Relaxed structures: MgCd3Se4

One point defect at a time was put into MgCd3Se4: Mg vacancy; Cd vacancy (site 2 of 3); Cd vacancy (site 3 of 3). The perfect cell has 32 atoms. Its lattice was held, and the atoms relaxed.

A neutral Mg vacancy in MgCd3Se4 (P3m1), 32-atom cell, spin-polarized, relaxed in r2SCAN:
{"group": "P3m1", "cell": {"a": 8.622, "c": 14.03}, "sites": [["Cd", "1a", 0, 0, 0.2562], ["Cd", "1b", "1/3", "2/3", 0.0002], ["Cd", "1b", "1/3", "2/3", 0.5011], ["Cd", "3d", 0.3143, 0.1571, 0.9938], ["Cd", "3d", 0.3382, 0.1691, 0.5038], ["Cd", "3d", 0.5015, 0.0029, 0.2462], ["Mg", "3d", 0.0114, 0.5057, 0.7588], ["Se", "1a", 0, 0, 0.4462], ["Se", "1a", 0, 0, 0.9098], ["Se", "1b", "1/3", "2/3", 0.1887], ["Se", "1b", "1/3", "2/3", 0.6927], ["Se", "3d", 0.0004, 0.5002, 0.4366], ["Se", "3d", 0.3283, 0.1641, 0.1848], ["Se", "3d", 0.3751, 0.1876, 0.6915], ["Se", "3d", 0.5006, 0.0011, 0.9394]]}

A neutral Mg vacancy in MgCd3Se4 (P3m1), 32-atom cell, spin-polarized, relaxed in PBEsol (doubtful):
{"group": "P3m1", "cell": {"a": 8.566, "c": 13.919}, "sites": [["Cd", "1a", 0, 0, 0.2529], ["Cd", "1b", "1/3", "2/3", 0.5038], ["Cd", "1b", "1/3", "2/3", 0.9954], ["Cd", "3d", 0.3197, 0.1599, 0.9932], ["Cd", "3d", 0.3331, 0.1665, 0.5107], ["Cd", "3d", 0.5006, 0.0011, 0.25], ["Mg", "3d", 0.5005, 0.0011, 0.7474], ["Se", "1a", 0, 0, 0.4414], ["Se", "1a", 0, 0, 0.9149], ["Se", "1b", "1/3", "2/3", 0.1865], ["Se", "1b", "1/3", "2/3", 0.6929], ["Se", "3d", 0.3313, 0.1657, 0.6966], ["Se", "3d", 0.3313, 0.1657, 0.1846], ["Se", "3d", 0.5008, 0.0017, 0.9349], ["Se", "3d", 0.501, 0.0021, 0.4397]]}

A neutral Cd vacancy (site 2 of 3) in MgCd3Se4 (P3m1), 32-atom cell, spin-polarized, relaxed in r2SCAN:
{"group": "P3m1", "cell": {"a": 8.622, "c": 14.03}, "sites": [["Cd", "1a", 0, 0, 0.9967], ["Cd", "1c", "2/3", "1/3", 0.2502], ["Cd", "3d", 0.0005, 0.5003, 0.9971], ["Cd", "3d", 0.0065, 0.5033, 0.4995], ["Cd", "3d", 0.1656, 0.3313, 0.2576], ["Mg", "1c", "2/3", "1/3", 0.7461], ["Mg", "3d", 0.1683, 0.3365, 0.7437], ["Se", "1a", 0, 0, 0.1861], ["Se", "1a", 0, 0, 0.6977], ["Se", "1c", "2/3", "1/3", 0.4395], ["Se", "1c", "2/3", "1/3", 0.9318], ["Se", "3d", 0.0027, 0.5013, 0.1874], ["Se", "3d", 0.1592, 0.3185, 0.4449], ["Se", "3d", 0.1665, 0.333, 0.9301], ["Se", "3d", 0.5005, 0.0009, 0.6913]]}

A neutral Cd vacancy (site 2 of 3) in MgCd3Se4 (P3m1), 32-atom cell, spin-polarized, relaxed in PBEsol (doubtful):
{"group": "P3m1", "cell": {"a": 8.566, "c": 13.919}, "sites": [["Cd", "1a", 0, 0, 0.9969], ["Cd", "1c", "2/3", "1/3", 0.252], ["Cd", "3d", 0.0005, 0.5003, 0.9973], ["Cd", "3d", 0.0091, 0.5046, 0.5002], ["Cd", "3d", 0.1661, 0.3321, 0.2585], ["Mg", "1c", "2/3", "1/3", 0.7441], ["Mg", "3d", 0.1635, 0.3269, 0.7428], ["Se", "1a", 0, 0, 0.187], ["Se", "1a", 0, 0, 0.685], ["Se", "1c", "2/3", "1/3", 0.441], ["Se", "1c", "2/3", "1/3", 0.9325], ["Se", "3d", 0.0008, 0.5004, 0.6911], ["Se", "3d", 0.0023, 0.5011, 0.1881], ["Se", "3d", 0.1574, 0.3148, 0.4451], ["Se", "3d", 0.1665, 0.333, 0.9318]]}

A neutral Cd vacancy (site 3 of 3) in MgCd3Se4 (P3m1), 32-atom cell, relaxed in r2SCAN:
{"group": "P3m1", "cell": {"a": 8.622, "c": 14.03}, "sites": [["Cd", "1a", 0, 0, 0.5071], ["Cd", "1c", "2/3", "1/3", 0.2467], ["Cd", "3d", 0, 0.5, 0.5047], ["Cd", "3d", 0.0072, 0.5036, 0.9955], ["Cd", "3d", 0.1583, 0.3166, 0.2478], ["Mg", "1c", "2/3", "1/3", 0.7496], ["Mg", "3d", 0.1667, 0.3333, 0.7526], ["Se", "1a", 0, 0, 0.1671], ["Se", "1a", 0, 0, 0.6957], ["Se", "1c", "2/3", "1/3", 0.4381], ["Se", "1c", "2/3", "1/3", 0.9348], ["Se", "3d", 0.0004, 0.5002, 0.6947], ["Se", "3d", 0.003, 0.5015, 0.1865], ["Se", "3d", 0.1612, 0.3224, 0.9366], ["Se", "3d", 0.1661, 0.3322, 0.4385]]}

A neutral Cd vacancy (site 3 of 3) in MgCd3Se4 (P3m1), 32-atom cell, relaxed in PBEsol:
{"group": "P3m1", "cell": {"a": 8.566, "c": 13.919}, "sites": [["Cd", "1a", 0, 0, 0.5069], ["Cd", "1c", "2/3", "1/3", 0.2461], ["Cd", "3d", 0.0002, 0.5001, 0.504], ["Cd", "3d", 0.0091, 0.5045, 0.995], ["Cd", "3d", 0.1577, 0.3153, 0.2472], ["Mg", "1c", "2/3", "1/3", 0.7499], ["Mg", "3d", 0.1668, 0.3336, 0.754], ["Se", "1a", 0, 0, 0.1639], ["Se", "1a", 0, 0, 0.6952], ["Se", "1c", "2/3", "1/3", 0.4375], ["Se", "1c", "2/3", "1/3", 0.9366], ["Se", "3d", 0.0008, 0.5004, 0.6938], ["Se", "3d", 0.0032, 0.5016, 0.1865], ["Se", "3d", 0.159, 0.318, 0.9395], ["Se", "3d", 0.1659, 0.3319, 0.4378]]}
